Computed properties of CdBe3Se3Te (R3m)

This crystal was modelled from CdZn3Se3Te (R3m; itself made from CdZn3Se4 by substitution) by replacing Zn by Be.

How was it computed?
We optimised the atoms and lattice with plane-wave HSE06 in our DFT code, keeping the symmetry. For comparison we relaxed it with r2SCAN (our DFT code) and the machine-learned potential SevenNet-l3i5.

Computing times, on virtual CPUs of a shared Intel Xeon server
Method | k-points | One run
HSE06 (our DFT code) | 4×4×4 | 1.8 min on 2 CPUs
r2SCAN (our DFT code) | 4×4×4 | 47 s on 1 CPU
revTPSS (VASP) | 4×4×4 | not given
mTASK (VASP) | 4×4×4 | not given
SevenNet-l3i5 | n/a | under 1 s on 1 CPU
One run is the wall time to compute the 8-atom cell from scratch, at fixed geometry with those k-points, plus any analysis of its bands, orbitals and charges, which differs between methods.

Spin-orbit coupling is left out of the properties listed below, though the crystal holds Te.

Where are the atoms?
data_CdBe3Se3Te
_symmetry_space_group_name_H-M 'R3m'
_symmetry_Int_Tables_number 160
_cell_length_a 7.836
_cell_length_b 7.836
_cell_length_c 9.537
_cell_angle_alpha 90
_cell_angle_beta 90
_cell_angle_gamma 120
loop_
_atom_site_label
_atom_site_fract_x
_atom_site_fract_y
_atom_site_fract_z
Be1 0.1608 0.3216 0.3302
Se1 0.1823 0.3647 0.0878
Cd1 0 0 0.0139
Te1 0 0 0.7322

Be has 3 Se at 2.29 to 2.33 and 1 Te at 2.43 Å; Cd has 3 Se at 2.57 and 1 Te at 2.69 Å.

What does the calculation predict?
Property | Method and value
Band gap (eV) | HSE06 gives 2.53, r2SCAN gives 2.17
Formation energy (eV/atom) | HSE06 gives −0.690, r2SCAN gives −0.687, SevenNet-l3i5 gives −0.600
Volume per atom (Å³) | HSE06 gives 21.13, r2SCAN gives 21.28, SevenNet-l3i5 gives 21.96
Bulk modulus (GPa) | SevenNet-l3i5 gives 56
Harmonic-mean electron mass (m_e) | r2SCAN gives 0.295
Harmonic-mean hole mass (m_e) | r2SCAN gives 0.41

In HSE06 the gap is direct. mTASK in the program VASP disagrees on the band gap, giving 3.18 eV.

What is known of its stability?
At 0 K, HSE06 finds no imaginary vibration at the zone centre.